Crystal record: In5SbSe9 (P31m)

This crystal was built from Sb2Te3 (P-3m1) by replacing 83.3% of the Sb by In in an ordered pattern, then replacing Te by Se.

The geometry is from r2SCAN+D3(BJ) (VASP, 450 eV cutoff) under symmetry constraints. Single-point runs followed with the hybrid HSE06+D3(BJ) (VASP). Values from rev-vdW-DF2 (Quantum ESPRESSO) follow a separate relaxation.

Computing times, on virtual CPUs of a shared Intel Xeon server
Method | k-points | One run
r2SCAN+D3(BJ) (VASP) | 5×5×3 | not given
r2SCAN+D3(BJ) (GPAW) | 5×5×3 | 14 min on 8 CPUs
rev-vdW-DF2 (Quantum ESPRESSO) | 5×5×3 | not given
r2SCAN+D4 (VASP) | 5×5×3 | not given
SCAN+rVV10 (VASP) | 5×5×3 | not given
HSE06+D3(BJ) (VASP) | 3×3×2 | not given
HSE03 (VASP) | 3×3×2 | not given
One run is the wall time to compute the 15-atom cell from scratch, at fixed geometry with those k-points, plus any analysis of its bands, orbitals and charges, which differs between methods.

Spin-orbit coupling is left out of the properties listed below, though the crystal holds Sb.

Property | r2SCAN+D3(BJ) | HSE06+D3(BJ) | rev-vdW-DF2
Band gap (eV) | 0.48 | 0.79 | 0.15
Formation energy (eV/atom) | −0.620 | n/a | −0.457
Volume per atom (Å³) | 26.15 | n/a | 26.51
Harmonic-mean electron mass (m_e) | 0.482 | n/a | n/a
Harmonic-mean hole mass (m_e) | 0.86 | n/a | n/a

In r2SCAN+D3(BJ) the gap is indirect; the valence edge is mainly Se p; the conduction edge is mainly In s and Se p.

The crystal is trigonal (P31m). Its primitive cell in POSCAR format:
In5SbSe9
1.0
6.8853 0 0
3.4427 -5.9629 0
0 0 -9.5533
In Sb Se
5 1 9
Direct
0 0.6794 0.8031
0.3461 0.9872 0.8031
0.6539 0.3333 0.8031
0.3333 0.6667 0.1879
0.6667 0 0.1879
0 0.3333 0.1954
0 0.9676 0.9996
0.3658 0.3333 0.9996
0.6342 0.6991 0.9996
0 0.6605 0.3405
0.3272 0.0062 0.3405
0.6728 0.3333 0.3405
0.3333 0.6667 0.6571
0.6667 0 0.6571
0 0.3333 0.6849

In has 6 Se at 2.64 to 3.09 Å; Sb has 6 Se at 2.64 to 3.14 Å.